Computed properties of Rb2HgSe (Fm-3m)

This crystal was derived from Cs2HgSe (Fm-3m) by replacing Cs by Rb.

VASP relaxed the cell in HSE06, with PBE PAW potentials (Se, Rb_sv, Hg), a 450 eV cutoff, Gaussian smearing of 0.02 eV, 25% exact exchange screened at 0.2 1/Å, and energies, forces and stresses corrected to twice the k-points along each axis by r2SCAN's change. That geometry also served for rSCAN (GPAW). A copy was also relaxed with r2SCAN (VASP) and the machine-learned potential SevenNet-0.

Computing times, on virtual CPUs of a shared Intel Xeon server
Method | k-points | One run
HSE06 (VASP) | 4×4×4 | not given
r2SCAN (VASP) | 6×6×6 | not given
rSCAN (GPAW) | 6×6×6 | 57 s on 2 CPUs
mTASK (VASP) | 6×6×6 | not given
r2SCANh (VASP) | 3×3×3 | not given
SevenNet-0 | n/a | under 1 s on 1 CPU
One run is the wall time to compute the 4-atom cell from scratch, at fixed geometry with those k-points, plus any analysis of its bands, orbitals and charges, which differs between methods. Semilocal runs correct the energies, forces and stresses of HSE06 (VASP) for a coarse k-mesh, and a single run's time leaves them out.

Spin-orbit coupling is left out of the properties listed below, though the crystal holds Hg.

data_Rb2HgSe
_symmetry_space_group_name_H-M 'Fm-3m'
_symmetry_Int_Tables_number 225
_cell_length_a 8.353
_cell_length_b 8.353
_cell_length_c 8.353
_cell_angle_alpha 90
_cell_angle_beta 90
_cell_angle_gamma 90
loop_
_atom_site_label
_atom_site_fract_x
_atom_site_fract_y
_atom_site_fract_z
Se1 0 0 0.5
Rb1 0.25 0.25 0.25
Hg1 0 0 0

At 0 K, PBEsol in the program Quantum ESPRESSO finds no imaginary vibration at the zone centre.

Band gap (eV): HSE06 gives 2.66, r2SCAN gives 2.31, rSCAN gives 2.24
Formation energy (eV/atom): HSE06 gives −0.812, r2SCAN gives −0.917, SevenNet-0 gives −0.730
Volume per atom (Å³): HSE06 gives 36.43, r2SCAN gives 35.33, SevenNet-0 gives 36.46
Bulk modulus (GPa): SevenNet-0 gives 17
Harmonic-mean electron mass (m_e): r2SCAN gives 0.381
Harmonic-mean hole mass (m_e): r2SCAN gives 0.82

In HSE06 the valence edge is mainly Se p. mTASK in the program VASP disagrees on the harmonic-mean hole mass, giving 1.22 m_e.